Tetragonal MgCu2B2 from first principles

MgCu2B2 was derived from MgCo2B2 (I4/mmm) by replacing Co by Cu.

Method
r2SCAN: meta-GGA DFT (our DFT code), gave the structure
PBEsol: plane-wave DFT (our DFT code), relaxed for itself

Computing times, on virtual CPUs of a shared AMD EPYC server
Method | k-points | One run
r2SCAN (our DFT code) | 11×11×11 | 23 s on 1 CPU
PBEsol (our DFT code) | 11×11×11 | 21 s on 1 CPU
r2SCAN+rVV10 (our DFT code) | 11×11×11 | 17 s on 1 CPU
TM (VASP) | 11×11×11 | not given
HSE06 (our DFT code) | 9×9×9 | 31 s on 4 CPUs
HISS+SOC (our DFT code) | 9×9×9 | 2.1 min on 12 CPUs
RPA@r2SCAN (VASP) | n/a | not given
One run is the wall time to compute the 5-atom cell from scratch, at fixed geometry with those k-points, plus any analysis of its bands, orbitals and charges, which differs between methods. The RPA's time for a cell covers about twenty starts of its program, on the primitive cell and several k-meshes, which count as one run.

The plasma energy is the unscreened one, from the bands' slopes on the Fermi surface, which was sampled on a fine grid of its own, and not on the k-mesh. It is not the plasmon's energy, which is shifted by transitions between bands. Among metals that have been measured, Drude fits to optical data mostly come within 10% of such values for simple and noble metals. They are up to about 40% lower for transition metals and their compounds, and lower still for strongly correlated ones. The mean over directions is a root mean square. The resistivity is only the part that phonons cause in a perfect, ordered crystal, by the Boltzmann equation with harmonic phonons and no thermal expansion. In tests, half of 74 compounds measured 1.1 to 2 times r2SCAN's value, or 1.2 to 2.1 times PBEsol's, in part from their defects. A quarter measured more, carbides often several times as much, and a few about a third less than was computed. The mean over directions is the inverse of the mean conductivity, and is near a polycrystal's value.

Properties
Property | Method and value
Formation energy (eV/atom) | r2SCAN gives 0.085, PBEsol gives 0.086
Volume per atom (Å³) | r2SCAN gives 10.54, PBEsol gives 10.43
Resistivity from phonons at 300 K (mean over directions), in μΩ cm | r2SCAN gives 15.7, PBEsol gives 16.3
Drude plasma energy (mean over directions), in eV | r2SCAN gives 5.26, PBEsol gives 5.35

It has no band gap in r2SCAN, and the states at the Fermi level are mainly B p and Cu d. It has none in HSE06 or HISS+SOC either.

Stability
At 0 K, r2SCAN finds no imaginary vibration in a supercell of 320 atoms. In r2SCAN it is unstable against its elements. The RPA's numerical error is about 5 meV per atom in a crystal with a clear gap and 15 in one without, or at times three times that, so it doesn't resolve smaller differences. In RPA@r2SCAN (VASP), at the r2SCAN geometry, this crystal's formation energy from the elements is 0.116 eV/atom.

Structure
{"space_group": "I4/mmm (No. 139)", "abc_angstrom": [3.476, 3.476, 8.725], "angles": [90, 90, 90], "sites": [["B", "4e", 0, 0, 0.4075], ["Mg", "2a", 0, 0, 0], ["Cu", "4d", 0, 0.5, 0.25]]}